Relaxed structures: NbIr

In NbIr, one Nb atom in 16 was replaced by V, Zr or Hf. All runs used one cell of 32 atoms, in which the atoms and the lattice relaxed.

NbIr (P4/mmm), relaxed in r2SCAN+rVV10:
{"group": "P4/mmm", "cell": {"a": 2.853, "c": 3.861}, "sites": [["Ir", "1d", 0.5, 0.5, 0.5], ["Nb", "1a", 0, 0, 0]]}

V substituting for Nb in NbIr (P4/mmm), 1 in 16, relaxed in r2SCAN:
{"group": "I4/mmm", "cell": {"a": 8.078, "c": 15.422}, "sites": [["Ir", "16n", 0, 0.247, 0.1253], ["Ir", "16n", 0, 0.2499, 0.3785], ["Nb", "2b", 0, 0, 0.5], ["Nb", "4c", 0, 0.5, 0], ["Nb", "4d", 0, 0.5, 0.25], ["Nb", "4e", 0, 0, 0.2525], ["Nb", "8f", 0.25, 0.25, 0.25], ["Nb", "8h", 0.2371, 0.2371, 0], ["V", "2a", 0, 0, 0]]}

V substituting for Nb in NbIr (P4/mmm), 1 in 16, relaxed in PBEsol:
{"group": "I4/mmm", "cell": {"a": 8.012, "c": 15.393}, "sites": [["Ir", "16n", 0, 0.2468, 0.1247], ["Ir", "16n", 0, 0.2501, 0.3773], ["Nb", "2b", 0, 0, 0.5], ["Nb", "4c", 0, 0.5, 0], ["Nb", "4d", 0, 0.5, 0.25], ["Nb", "4e", 0, 0, 0.2521], ["Nb", "8f", 0.25, 0.25, 0.25], ["Nb", "8h", 0.2398, 0.2398, 0], ["V", "2a", 0, 0, 0]]}

V substituting for Nb in NbIr (P4/mmm), 1 in 16, relaxed in HSE06:
{"group": "I4/mmm", "cell": {"a": 8.053, "c": 15.328}, "sites": [["Ir", "16n", 0, 0.2475, 0.1263], ["Ir", "16n", 0, 0.2494, 0.3806], ["Nb", "2b", 0, 0, 0.5], ["Nb", "4c", 0, 0.5, 0], ["Nb", "4d", 0, 0.5, 0.25], ["Nb", "4e", 0, 0, 0.2535], ["Nb", "8f", 0.25, 0.25, 0.25], ["Nb", "8h", 0.2326, 0.2326, 0], ["V", "2a", 0, 0, 0]]}

Zr substituting for Nb in NbIr (P4/mmm), 1 in 16, relaxed in r2SCAN:
{"group": "I4/mmm", "cell": {"a": 8.13, "c": 15.447}, "sites": [["Ir", "16n", 0, 0.2494, 0.3727], ["Ir", "16n", 0, 0.2529, 0.1243], ["Nb", "2b", 0, 0, 0.5], ["Nb", "4c", 0, 0.5, 0], ["Nb", "4d", 0, 0.5, 0.25], ["Nb", "4e", 0, 0, 0.247], ["Nb", "8f", 0.25, 0.25, 0.25], ["Nb", "8h", 0.2388, 0.2388, 0.5], ["Zr", "2a", 0, 0, 0]]}

Zr substituting for Nb in NbIr (P4/mmm), 1 in 16, relaxed in PBEsol:
{"group": "I4/mmm", "cell": {"a": 8.065, "c": 15.408}, "sites": [["Ir", "16n", 0, 0.2493, 0.3732], ["Ir", "16n", 0, 0.2529, 0.1247], ["Nb", "2b", 0, 0, 0.5], ["Nb", "4c", 0, 0.5, 0], ["Nb", "4d", 0, 0.5, 0.25], ["Nb", "4e", 0, 0, 0.2471], ["Nb", "8f", 0.25, 0.25, 0.25], ["Nb", "8h", 0.2402, 0.2402, 0.5], ["Zr", "2a", 0, 0, 0]]}

Zr substituting for Nb in NbIr (P4/mmm), 1 in 16, relaxed in HSE06:
{"group": "I4/mmm", "cell": {"a": 8.096, "c": 15.372}, "sites": [["Ir", "16n", 0, 0.2494, 0.3723], ["Ir", "16n", 0, 0.2528, 0.1237], ["Nb", "2b", 0, 0, 0.5], ["Nb", "4c", 0, 0.5, 0], ["Nb", "4d", 0, 0.5, 0.25], ["Nb", "4e", 0, 0, 0.2467], ["Nb", "8f", 0.25, 0.25, 0.25], ["Nb", "8h", 0.2369, 0.2369, 0.5], ["Zr", "2a", 0, 0, 0]]}

Hf substituting for Nb in NbIr (P4/mmm), 1 in 16, relaxed in r2SCAN:
{"group": "I4/mmm", "cell": {"a": 8.129, "c": 15.429}, "sites": [["Hf", "2a", 0, 0, 0], ["Ir", "16n", 0, 0.2495, 0.3727], ["Ir", "16n", 0, 0.2522, 0.1235], ["Nb", "2b", 0, 0, 0.5], ["Nb", "4c", 0, 0.5, 0], ["Nb", "4d", 0, 0.5, 0.25], ["Nb", "4e", 0, 0, 0.247], ["Nb", "8f", 0.25, 0.25, 0.25], ["Nb", "8h", 0.2388, 0.2388, 0.5]]}

Hf substituting for Nb in NbIr (P4/mmm), 1 in 16, relaxed in PBEsol:
{"group": "I4/mmm", "cell": {"a": 8.064, "c": 15.398}, "sites": [["Hf", "2a", 0, 0, 0], ["Ir", "16n", 0, 0.2493, 0.3732], ["Ir", "16n", 0, 0.2523, 0.1241], ["Nb", "2b", 0, 0, 0.5], ["Nb", "4c", 0, 0.5, 0], ["Nb", "4d", 0, 0.5, 0.25], ["Nb", "4e", 0, 0, 0.2473], ["Nb", "8f", 0.25, 0.25, 0.25], ["Nb", "8h", 0.2402, 0.2402, 0.5]]}

Hf substituting for Nb in NbIr (P4/mmm), 1 in 16, relaxed in r2SCAN+rVV10:
{"group": "I4/mmm", "cell": {"a": 8.102, "c": 15.399}, "sites": [["Hf", "2a", 0, 0, 0], ["Ir", "16n", 0, 0.2494, 0.3728], ["Ir", "16n", 0, 0.2521, 0.1235], ["Nb", "2b", 0, 0, 0.5], ["Nb", "4c", 0, 0.5, 0], ["Nb", "4d", 0, 0.5, 0.25], ["Nb", "4e", 0, 0, 0.2471], ["Nb", "8f", 0.25, 0.25, 0.25], ["Nb", "8h", 0.2391, 0.2391, 0.5]]}

Hf substituting for Nb in NbIr (P4/mmm), 1 in 16, relaxed in HSE06:
{"group": "I4/mmm", "cell": {"a": 8.099, "c": 15.352}, "sites": [["Hf", "2a", 0, 0, 0], ["Ir", "16n", 0, 0.2494, 0.3722], ["Ir", "16n", 0, 0.2525, 0.1231], ["Nb", "2b", 0, 0, 0.5], ["Nb", "4c", 0, 0.5, 0], ["Nb", "4d", 0, 0.5, 0.25], ["Nb", "4e", 0, 0, 0.2466], ["Nb", "8f", 0.25, 0.25, 0.25], ["Nb", "8h", 0.2367, 0.2367, 0.5]]}
